Relaxed structures: LaCoN3

The amount of Fe in LaCoN3 was varied, by putting it in place of one Co atom in cells of 60, 40 and 20 atoms. In each cell the atoms and the lattice relaxed.

LaCoN3 (C2/m), relaxed in r2SCAN:
{"group": "C2/m", "cell": {"a": 10.707, "b": 4.045, "c": 7.447, "beta": 103.06}, "sites": [["Co", "4i", 0.0413, 0.5, 0.6544], ["La", "4i", 0.1645, 0, 0.2996], ["N", "4i", 0.1057, 0.5, 0.8793], ["N", "4i", 0.1331, 0.5, 0.4735], ["N", "4i", 0.1494, 0.5, 0.0383]]}

LaCoN3 (C2/m), relaxed in PBEsol:
{"group": "C2/m", "cell": {"a": 10.596, "b": 4.011, "c": 7.396, "beta": 102.7}, "sites": [["Co", "4i", 0.0404, 0.5, 0.6546], ["La", "4i", 0.1648, 0, 0.2997], ["N", "4i", 0.1055, 0.5, 0.881], ["N", "4i", 0.1339, 0.5, 0.4744], ["N", "4i", 0.1495, 0.5, 0.0413]]}

LaCoN3 (C2/m), relaxed in r2SCAN+rVV10:
{"group": "C2/m", "cell": {"a": 10.655, "b": 4.018, "c": 7.428, "beta": 103.02}, "sites": [["Co", "4i", 0.0414, 0.5, 0.6546], ["La", "4i", 0.1644, 0, 0.2979], ["N", "4i", 0.106, 0.5, 0.8798], ["N", "4i", 0.1333, 0.5, 0.4737], ["N", "4i", 0.15, 0.5, 0.0392]]}

LaCoN3 (C2/m), relaxed in HSE06:
{"group": "C2/m", "cell": {"a": 10.708, "b": 4.04, "c": 7.49, "beta": 103.68}, "sites": [["Co", "4i", 0.0426, 0.5, 0.6532], ["La", "4i", 0.1637, 0, 0.3052], ["N", "4i", 0.1055, 0.5, 0.8779], ["N", "4i", 0.1335, 0.5, 0.4734], ["N", "4i", 0.148, 0.5, 0.0347]]}

Fe substituting for Co in LaCoN3 (C2/m), 8.33% Fe, spin-polarized, relaxed in r2SCAN (doubtful):
60
Lattice="3.6661 6.061 7.2709 3.6661 -6.061 7.2709 10.7232 0 0.028" pbc="T T T"
N 6.893 0 0.298
N 3.994 0 0.862
La 1.239 0 2.161
Co 9.697 -2.019 2.536
Fe 4.308 0 2.536
Co 9.697 2.019 2.536
N 5.95 0 3.409
N 11.343 -2.018 3.47
N 11.343 2.018 3.47
N 8.403 -2.015 3.844
N 3.035 0 3.839
N 8.403 2.015 3.844
Co 10.049 -2.01 4.778
Co 4.706 0 4.795
Co 10.049 2.01 4.778
La 7.763 -4.056 5.127
La 13.123 -2.02 5.122
La 7.757 0 5.105
La 13.123 2.02 5.122
La 7.763 4.056 5.127
N 4.997 -4.025 6.398
N 10.364 -2.003 6.408
N 5.015 0 6.429
N 10.364 2.003 6.408
N 4.997 4.025 6.398
N 12.844 -4.038 7.023
N 7.499 -2.012 7.005
N 12.863 0 7.017
N 7.499 2.012 7.005
N 12.844 4.038 7.023
N 5.189 -4.023 7.553
N 10.569 -2.001 7.561
N 5.215 0 7.583
N 10.569 2.001 7.561
N 5.189 4.023 7.553
N 13.055 -4.04 8.175
N 7.697 -2.017 8.158
N 13.059 0 8.171
N 7.697 2.017 8.158
N 13.055 4.04 8.175
La 10.329 -4.009 9.436
La 10.329 4.009 9.436
La 4.932 -2.019 9.451
La 10.286 0 9.473
La 4.932 2.019 9.451
Co 8.005 -2.025 9.792
Co 13.363 0 9.806
Co 8.005 2.025 9.792
N 9.656 -2.028 10.725
N 15.02 0 10.738
N 9.656 2.028 10.725
N 6.712 -2.026 11.103
N 12.074 0 11.119
N 6.712 2.026 11.103
Co 8.362 -2.032 12.035
Co 13.731 0 12.05
Co 8.362 2.032 12.035
La 16.805 0 12.385
N 14.03 0 13.686
N 11.141 0 14.231

Fe substituting for Co in LaCoN3 (C2/m), 8.33% Fe, spin-polarized, relaxed in PBEsol:
60
Lattice="3.6366 6.0142 7.2335 3.6366 -6.0142 7.2335 10.5907 0 0.0512" pbc="T T T"
N 6.811 0 0.33
N 3.973 0 0.888
La 1.269 0 2.13
Co 9.594 -1.987 2.536
Fe 4.297 0 2.538
Co 9.594 1.987 2.536
N 5.899 0 3.417
N 11.224 -1.986 3.474
N 11.224 1.986 3.474
N 8.302 -2.007 3.83
N 3.037 0 3.803
N 8.302 2.007 3.83
Co 9.932 -1.999 4.768
Co 4.66 0 4.769
Co 9.932 1.999 4.768
La 7.675 -4.025 5.114
La 12.974 -2.006 5.119
La 7.686 0 5.086
La 12.974 2.006 5.119
La 7.675 4.025 5.114
N 4.944 -3.986 6.381
N 10.247 -1.996 6.402
N 4.961 0 6.408
N 10.247 1.996 6.402
N 4.944 3.986 6.381
N 12.705 -4 6.979
N 7.424 -1.989 6.953
N 12.714 0 6.979
N 7.424 1.989 6.953
N 12.705 4 6.979
N 5.142 -3.981 7.538
N 5.142 3.981 7.538
N 10.449 -1.994 7.559
N 5.15 0 7.567
N 10.449 1.994 7.559
N 12.914 -4.016 8.135
N 7.618 -1.994 8.111
N 12.91 0 8.138
N 7.618 1.994 8.111
N 12.914 4.016 8.135
La 10.206 -3.98 9.401
La 4.88 -2.006 9.406
La 10.175 0 9.435
La 4.88 2.006 9.406
La 10.206 3.98 9.401
Co 7.928 -2.003 9.747
Co 7.928 2.003 9.747
Co 13.22 0 9.774
N 9.56 -2.009 10.686
N 14.857 0 10.71
N 9.56 2.009 10.686
N 6.637 -2.01 11.044
N 6.637 2.01 11.044
N 11.933 0 11.071
Co 8.271 -2.018 11.979
Co 13.573 0 12.004
Co 8.271 2.018 11.979
La 16.616 0 12.345
N 13.881 0 13.641
N 11.041 0 14.182

Fe substituting for Co in LaCoN3 (C2/m), 8.33% Fe, spin-polarized, relaxed in r2SCAN+rVV10 (doubtful):
60
Lattice="3.6459 6.0219 7.2503 3.6459 -6.0219 7.2503 10.6698 0 0.025" pbc="T T T"
N 6.862 0 0.302
N 3.971 0 0.857
La 1.234 0 2.143
Co 9.648 -2.005 2.524
Fe 4.287 0 2.527
Co 9.648 2.005 2.524
N 5.922 0 3.401
N 11.288 -2.004 3.459
N 11.288 2.004 3.459
N 8.358 -2.001 3.829
N 3.019 0 3.826
N 8.358 2.001 3.829
Co 9.999 -1.996 4.764
Co 4.682 0 4.782
Co 9.999 1.996 4.764
La 7.725 -4.028 5.122
La 13.056 -2.007 5.117
La 7.718 0 5.1
La 13.056 2.007 5.117
La 7.725 4.028 5.122
N 4.972 -3.998 6.383
N 10.313 -1.988 6.391
N 4.99 0 6.413
N 10.313 1.988 6.391
N 4.972 3.998 6.383
N 12.772 -4.013 6.992
N 7.455 -2 6.977
N 12.794 0 6.989
N 7.455 2 6.977
N 12.772 4.013 6.992
N 5.167 -3.997 7.538
N 10.521 -1.985 7.545
N 10.521 1.985 7.545
N 5.167 3.997 7.538
N 5.193 0 7.568
N 12.985 -4.015 8.144
N 7.655 -2.004 8.131
N 12.991 0 8.143
N 7.655 2.004 8.131
N 12.985 4.015 8.144
La 10.274 -3.985 9.395
La 4.904 -2.006 9.414
La 10.231 0 9.435
La 4.904 2.006 9.414
La 10.274 3.985 9.395
Co 7.962 -2.012 9.762
Co 13.293 0 9.776
Co 7.962 2.012 9.762
N 9.606 -2.017 10.696
N 14.943 0 10.708
N 9.606 2.017 10.696
N 6.673 -2.013 11.07
N 12.009 0 11.084
N 6.673 2.013 11.07
Co 8.318 -2.02 12.002
Co 13.659 0 12.015
Co 8.318 2.02 12.002
La 16.718 0 12.359
N 13.956 0 13.648
N 11.074 0 14.185

Fe substituting for Co in LaCoN3 (C2/m), 12.5% Fe, spin-polarized, relaxed in r2SCAN (doubtful):
40
Lattice="0 8.0804 0 1.698 -4.0402 -7.2564 -10.7264 0 -0.0251" pbc="T T T"
N -7.505 -2.012 -6.998
N -2.107 0 -6.964
N -7.505 2.012 -6.998
N -2.131 4.04 -6.992
N 0.368 -2.015 -6.378
N -4.997 0 -6.4
N 0.368 2.015 -6.378
N -5.036 4.04 -6.42
La -2.369 -1.996 -5.123
La -7.749 0 -5.1
La -2.369 1.996 -5.123
La -7.797 4.04 -5.102
Co -4.679 0 -4.769
Co 0.671 -2.013 -4.744
Co 0.671 2.013 -4.744
Fe -4.725 4.04 -4.747
N -3.085 4.04 -3.872
N -8.41 -2.011 -3.833
N -3.025 0 -3.843
N -8.41 2.011 -3.833
N -5.97 0 -3.453
N -0.627 2.03 -3.439
N -5.993 4.04 -3.441
N -0.627 6.05 -3.439
Co -4.313 0 -2.527
Co -9.704 2.034 -2.528
Co -4.329 4.04 -2.491
Co -9.704 6.047 -2.528
La -1.251 0 -2.181
La -6.629 2.001 -2.169
La -1.27 4.04 -2.178
La -6.629 6.079 -2.169
N -4.018 0 -0.892
N -9.398 2.034 -0.895
N -4.013 4.04 -0.863
N -9.398 6.047 -0.895
N -6.909 0 -0.338
N -1.536 2.019 -0.274
N -6.898 4.04 -0.296
N -1.536 6.061 -0.274

Fe substituting for Co in LaCoN3 (C2/m), 12.5% Fe, spin-polarized, relaxed in PBEsol:
40
Lattice="0 8.0182 0 1.6563 -4.0091 -7.2063 -10.588 0 -0.0541" pbc="T T T"
N -7.429 -1.985 -6.959
N -7.429 1.985 -6.959
N -2.109 0 -6.904
N -2.125 4.009 -6.928
N 0.348 -2.013 -6.358
N -4.954 0 -6.378
N 0.348 2.013 -6.358
N -4.967 4.009 -6.369
La -2.372 -1.984 -5.097
La -7.673 0 -5.084
La -2.372 1.984 -5.097
La -7.67 4.009 -5.112
Co 0.661 -2.015 -4.723
Co -4.635 0 -4.745
Co 0.661 2.015 -4.723
Fe -4.648 4.009 -4.718
N -8.298 -2.012 -3.834
N -2.999 0 -3.817
N -8.298 2.012 -3.834
N -3.046 4.009 -3.839
N -5.923 0 -3.442
N -0.636 2.016 -3.434
N -5.903 4.009 -3.446
N -0.636 6.002 -3.434
Co -4.281 0 -2.516
Co -9.593 2.021 -2.545
Co -4.284 4.009 -2.488
Co -9.593 5.997 -2.545
La -1.242 0 -2.182
La -6.554 1.982 -2.165
La -1.257 4.009 -2.169
La -6.554 6.037 -2.165
N -3.976 0 -0.88
N -9.284 2.023 -0.909
N -3.97 4.009 -0.857
N -9.284 5.995 -0.909
N -6.818 0 -0.338
N -1.516 1.997 -0.308
N -6.81 4.009 -0.329
N -1.516 6.021 -0.308

Fe substituting for Co in LaCoN3 (C2/m), 12.5% Fe, spin-polarized, relaxed in r2SCAN+rVV10:
40
Lattice="0 8.0271 0 1.6875 -4.0135 -7.2381 -10.6731 0 -0.028" pbc="T T T"
N -7.464 -1.999 -6.977
N -7.464 1.999 -6.977
N -2.118 4.014 -6.97
N -2.09 0 -6.943
N 0.366 -2.005 -6.366
N -4.974 0 -6.387
N 0.366 2.005 -6.366
N -5.013 4.014 -6.406
La -2.36 -1.985 -5.122
La -7.708 0 -5.1
La -2.36 1.985 -5.122
La -7.758 4.014 -5.104
Co -4.656 0 -4.759
Co 0.668 -1.999 -4.734
Co 0.668 1.999 -4.734
Fe -4.703 4.014 -4.736
N -3.07 4.014 -3.861
N -8.366 -1.998 -3.824
N -3.008 0 -3.832
N -8.366 1.998 -3.824
N -5.943 0 -3.447
N -0.627 2.02 -3.433
N -5.967 4.014 -3.437
N -0.627 6.008 -3.433
Co -4.293 0 -2.521
Co -9.657 2.023 -2.523
Co -4.311 4.014 -2.485
Co -9.657 6.004 -2.523
La -1.245 0 -2.168
La -6.597 1.988 -2.154
La -1.269 4.014 -2.16
La -6.597 6.039 -2.154
N -3.999 0 -0.888
N -9.351 2.022 -0.892
N -3.994 4.014 -0.86
N -9.351 6.005 -0.892
N -6.881 0 -0.343
N -1.533 1.999 -0.28
N -6.87 4.014 -0.302
N -1.533 6.028 -0.28

Fe substituting for Co in LaCoN3 (C2/m), 25% Fe, spin-polarized, relaxed in r2SCAN (doubtful):
20
Lattice="-5.3768 2.0205 -0.0193 5.371 6.0465 0.017 -3.6805 -2.0124 -7.2805" pbc="T T T"
N -2.162 -0.006 -7
N -2.131 4.042 -6.978
N -5.049 0.029 -6.428
N -5.004 4.013 -6.406
La -2.336 2.038 -5.137
La -2.425 6.031 -5.122
Fe -4.746 0.034 -4.753
Co -4.683 4.005 -4.775
N -3.109 0.026 -3.871
N -3.033 4.01 -3.843
N -0.607 1.996 -3.445
N -0.653 6.077 -3.435
Co 1.048 1.999 -2.512
Co 1.011 6.071 -2.478
La -1.304 0.024 -2.153
La -1.258 4.014 -2.172
N 1.337 2.006 -0.875
N 1.332 6.062 -0.85
N -1.544 2.034 -0.322
N -1.55 6.04 -0.274

Fe substituting for Co in LaCoN3 (C2/m), 25% Fe, spin-polarized, relaxed in PBEsol:
20
Lattice="-5.2953 2.0204 -0.039 5.2706 5.9957 0.0399 -3.6446 -1.9939 -7.2428" pbc="T T T"
N -2.146 0.017 -6.942
N -2.147 3.998 -6.917
N -4.967 0.011 -6.384
N -4.969 4.014 -6.391
La -2.37 2.03 -5.097
La -2.387 5.999 -5.12
Co -4.645 4.011 -4.758
Fe -4.647 0.006 -4.733
N -3.047 -0.003 -3.847
N -3.014 4.015 -3.825
N -0.647 2.004 -3.423
N -0.639 6.029 -3.428
Co 0.993 2.005 -2.492
Co 0.977 6.019 -2.463
La -1.273 0.025 -2.147
La -1.277 3.989 -2.149
N 1.297 2.011 -0.855
N 1.288 6.008 -0.831
N -1.531 2.011 -0.314
N -1.542 6.019 -0.302

Fe substituting for Co in LaCoN3 (C2/m), 25% Fe, spin-polarized, relaxed in r2SCAN+rVV10:
20
Lattice="-5.3503 2.0086 -0.0182 5.3421 6.0044 0.0141 -3.6593 -1.9961 -7.2612" pbc="T T T"
N -2.149 -0.011 -6.975
N -2.111 4.021 -6.957
N -5.024 0.041 -6.412
N -4.977 3.981 -6.392
La -2.317 2.022 -5.139
La -2.422 5.994 -5.117
Co -4.655 3.972 -4.764
Fe -4.725 0.044 -4.74
N -3.094 0.033 -3.858
N -3.012 3.979 -3.832
N -0.601 1.978 -3.439
N -0.656 6.044 -3.43
Co 1.048 1.982 -2.506
Co 1.001 6.037 -2.473
La -1.245 3.988 -2.161
La -1.303 0.026 -2.133
N 1.332 1.988 -0.871
N 1.324 6.025 -0.848
N -1.539 2.03 -0.326
N -1.55 5.995 -0.28
